Relaxed structures: MnRuP2

Films of MnRuP2 with (010) faces were cut to different thicknesses. Each has the bulk's composition, and bare surfaces. Indices refer to the conventional cell of the ordered crystal (Pmc21). The in-plane lattice was held at the bulk's, and all atoms relaxed.

The (010) surface of MnRuP2 (Pmc21), 6.1 Å film, spin-polarized, relaxed in PBE (VASP):
8
Lattice="5.4636 0 0 0 2.9876 0 0 0 18.3954" pbc="T T F"
Ru 5.379 1.494 6.68
P 3.867 0 7.352
P 1.635 1.494 8.088
Mn 0.046 0 9.021
Mn 2.778 0 9.374
P 4.367 1.494 10.308
P 1.135 0 11.043
Ru 2.648 1.494 11.716

The (010) surface of MnRuP2 (Pmc21), 12.2 Å film, spin-polarized, relaxed in PBE (VASP):
16
Lattice="5.4636 0 0 0 2.9876 0 0 0 24.49" pbc="T T F"
Ru 5.37 1.494 6.663
P 3.851 0 7.353
P 1.616 1.494 8.103
Mn 0.018 0 8.977
Mn 2.754 0 9.343
P 4.408 1.494 10.256
P 1.063 0 11.018
Ru 2.775 1.494 11.878
Ru 0.043 1.494 12.612
P 3.795 0 13.473
P 1.676 1.494 14.234
Mn 0.022 0 15.147
Mn 2.75 0 15.513
P 4.348 1.494 16.387
P 1.119 0 17.137
Ru 2.638 1.494 17.827

The (010) surface of MnRuP2 (Pmc21), 18.3 Å film, spin-polarized, relaxed in PBE (VASP):
24
Lattice="5.4636 0 0 0 2.9876 0 0 0 30.5847" pbc="T T F"
Ru 5.368 1.494 6.66
P 3.848 0 7.351
P 1.613 1.494 8.103
Mn 0.013 0 8.974
Mn 2.751 0 9.34
P 4.413 1.494 10.264
P 1.063 0 11.013
Ru 2.767 1.494 11.88
Ru 0.031 1.494 12.598
P 3.769 0 13.48
P 1.675 1.494 14.235
Mn 0.007 0 15.067
Mn 2.739 0 15.517
P 4.407 1.494 16.35
P 1.037 0 17.104
Ru 2.763 1.494 17.987
Ru 0.035 1.494 18.705
P 3.795 0 19.571
P 1.681 1.494 20.32
Mn 0.02 0 21.245
Mn 2.745 0 21.61
P 4.345 1.494 22.482
P 1.116 0 23.234
Ru 2.636 1.494 23.925
